Relaxed structures: Sc2HfGa

Films of Sc2HfGa with (110) faces were cut to different thicknesses. Each has the bulk's composition, and bare surfaces. Indices refer to the conventional cell of the ordered crystal (P4/mmm). The in-plane lattice was held at the bulk's, and all atoms relaxed.

Sc2HfGa (P4/mmm), relaxed in PBEsol (GPAW):
{"group": "P4/mmm", "cell": {"a": 3.19, "c": 7.983}, "sites": [["Ga", "1d", 0.5, 0.5, 0.5], ["Hf", "1c", 0.5, 0.5, 0], ["Sc", "2g", 0, 0, 0.2724]]}

Sc2HfGa (P4/mmm), relaxed in r2SCAN+SOC (our DFT code):
{"group": "P4/mmm", "cell": {"a": 3.23, "c": 8.032}, "sites": [["Ga", "1d", 0.5, 0.5, 0.5], ["Hf", "1c", 0.5, 0.5, 0], ["Sc", "2g", 0, 0, 0.2742]]}

The (110) surface of Sc2HfGa (P4/mmm), 4.5 Å film, relaxed in r2SCAN (our DFT code):
8
Lattice="8.0357 0 0 0 4.5697 0 0 0 15.253" pbc="T T F"
Sc 2.155 2.285 6.469
Sc 5.881 2.285 6.469
Ga 4.018 0 6.62
Hf 0 0 6.747
Hf 0 2.285 8.506
Ga 4.018 2.285 8.633
Sc 2.155 0 8.784
Sc 5.881 0 8.784

The (110) surface of Sc2HfGa (P4/mmm), 4.5 Å film, relaxed in PBEsol (GPAW):
8
Lattice="7.984 0 0 0 4.5116 0 0 0 15.253" pbc="T T F"
Sc 2.131 2.256 6.471
Sc 5.853 2.256 6.471
Ga 3.992 0 6.629
Hf 0 0 6.747
Hf 0 2.256 8.506
Ga 3.992 2.256 8.624
Sc 2.131 0 8.782
Sc 5.853 0 8.782

The (110) surface of Sc2HfGa (P4/mmm), 4.5 Å film, relaxed in r2SCAN+SOC (our DFT code):
8
Lattice="8.0312 0 0 0 4.5676 0 0 0 15.253" pbc="T T F"
Sc 2.153 2.284 6.467
Sc 5.878 2.284 6.467
Ga 4.016 0 6.614
Hf 0 0 6.747
Hf 0 2.284 8.506
Ga 4.016 2.284 8.639
Sc 2.153 0 8.785
Sc 5.878 0 8.785

The (110) surface of Sc2HfGa (P4/mmm), 9.0 Å film, relaxed in r2SCAN (our DFT code):
16
Lattice="8.0357 0 0 0 4.5697 0 0 0 19.7589" pbc="T T F"
Ga 4.018 0 6.344
Sc 2.265 2.285 6.464
Sc 5.771 2.285 6.464
Hf 0 0 6.691
Hf 0 2.285 8.626
Sc 2.223 0 8.7
Sc 5.812 0 8.7
Ga 4.018 2.285 8.775
Ga 4.018 0 10.983
Hf 0 0 11.133
Sc 2.223 2.285 11.059
Sc 5.812 2.285 11.059
Hf 0 2.285 13.068
Sc 2.265 0 13.295
Sc 5.771 0 13.295
Ga 4.018 2.285 13.414

The (110) surface of Sc2HfGa (P4/mmm), 9.0 Å film, relaxed in PBEsol (GPAW):
16
Lattice="7.984 0 0 0 4.5116 0 0 0 19.7589" pbc="T T F"
Ga 3.992 0 6.453
Sc 2.216 2.256 6.491
Sc 5.768 2.256 6.491
Hf 0 0 6.719
Hf 0 2.256 8.637
Sc 2.181 0 8.726
Sc 5.803 0 8.726
Ga 3.992 2.256 8.768
Ga 3.992 0 10.99
Sc 2.181 2.256 11.033
Sc 5.803 2.256 11.033
Hf 0 0 11.122
Hf 0 2.256 13.04
Sc 2.216 0 13.268
Sc 5.768 0 13.268
Ga 3.992 2.256 13.306

The (110) surface of Sc2HfGa (P4/mmm), 9.0 Å film, relaxed in r2SCAN+SOC (our DFT code):
16
Lattice="8.0312 0 0 0 4.5676 0 0 0 19.7589" pbc="T T F"
Ga 4.016 0 6.349
Sc 2.26 2.284 6.465
Sc 5.772 2.284 6.465
Hf 0 0 6.692
Hf 0 2.284 8.631
Sc 2.219 0 8.703
Sc 5.812 0 8.703
Ga 4.016 2.284 8.772
Ga 4.016 0 10.987
Hf 0 0 11.128
Sc 2.219 2.284 11.056
Sc 5.812 2.284 11.056
Hf 0 2.284 13.067
Sc 2.26 0 13.294
Sc 5.772 0 13.294
Ga 4.016 2.284 13.41
